Crystal record: BaYCo4O7 (Cmc21)

The starting structure is Materials Project mp-19151.

Method
VASP relaxed the atoms and the lattice in PBE+U, with PBE PAW potentials (O, Co, Y_sv, Ba_sv_GW), a 520 eV cutoff, Gaussian smearing of 0.05 eV, U = 3.32 eV on Co d and 4×4×2 k-points along the computed cell's own vectors. r2SCAN was run once at that geometry, with no U, from the same starting spins. The spins are collinear and spin–orbit coupling is left out, so no moment has an orbital part. An atom's moment is the part within a sphere round it, so the atoms' moments needn't add up to the cell's. In a test, such moments on V to Ni lay typically 0.2 to 0.4 μB from measured ordered moments. In a test, a search of spin orders like the one below ended with antiparallel spins for three in four known antiferromagnets, and with parallel ones for seven in eight ferromagnets.

Computing times, on virtual CPUs of a shared Intel Xeon server
Method | k-points | Work | Runs | Total CPU time
PBE+U (VASP) | 4×4×2 | 1 cell of 26 atoms, relaxed | 30 | 31 h
r2SCAN (VASP) | 4×4×2 | 1 cell of 26 atoms, fixed geometry | 1 | 2.6 h
A total includes any relaxation, mostly from another method's geometry, and further runs for band edges, spin states, other properties or references, whose cells and meshes can differ.

A machine-learned potential finds that the relaxed structure, once disturbed, distorts and gains about 6 meV per atom or more. The PBE+U formation energy is against the pure elements, each relaxed by the same method but with no U on Co. It includes the fitted corrections of Wang et al. (2021) that the Materials Project uses: −0.687 eV for each O and −1.638 eV for each Co. In a test on known compounds, such values lay typically 0.05 eV per atom from measured enthalpies, and over 0.18 in one case of ten. It doesn't show whether the crystal is stable against other compounds.

Structure
The crystal is orthorhombic, Cmc21 (No. 36), with a = 6.393 Å, b = 11.012 Å, c = 10.366 Å. These and the sites are of the conventional cell, and the computed one has 26 atoms.

Element | Site | Position | Spin moment in PBE+U (μB) | Spin moment in r2SCAN (μB)
O | 8b | 0.2629, 0.2411, 0.2590 | 0.01 | 0.02
O | 8b | 0.2497, 0.4335, 0.4965 | 0.14 | 0.10
O | 4a | 0, 0.0017, 0.7378 | 0.10 | 0.08
O | 4a | 0, 0.4951, 0.2455 | −0.10 | −0.16
O | 4a | 0, 0.1648, 0.4997 | 0.22 | 0.25
Co | 4a | 0, 0.0002, 0.0527 | 2.94 | 2.80
Co | 4a | 0, 0.1672, 0.3080 | 2.63 | 2.60
Co | 8b | 0.2490, 0.4103, 0.3064 | −2.57 | −2.50
Y | 4a | 0, 0.6648, 0.1236 | 0.02 | 0.02
Ba | 4a | 0, 0.6489, 0.4750 | 0.00 | 0.00

Results
Property | Method and value
Net spin moment of the 26-atom cell | PBE+U gives 2.00 μB, r2SCAN gives 1.72 μB
Formation energy | PBE+U gives −2.120 eV/atom
Volume | PBE+U gives 14.04 Å³ per atom

In PBE+U the state given has antiparallel spins that don't cancel, and a gap at the computed k-points. Its spins started with sizes of 0.6 μB on Co. The crystal was first relaxed from a start with parallel spins, and two other patterns of signs were then tried at that geometry. The lower lay 84 meV per atom of Co below the first state, so it was relaxed in its turn and is the one given. The first had parallel spins, with a net moment of 22.00 μB for this cell. An order that wasn't tried may lie lower. The relaxation kept the symmetry of the atoms and their starting spins. Any distortions of under 0.02 Å were then averaged out. The crystal started in the space group P63mc and ended in Cmc21. That change may belong to this one state at 0 K, and need not be seen in a sample.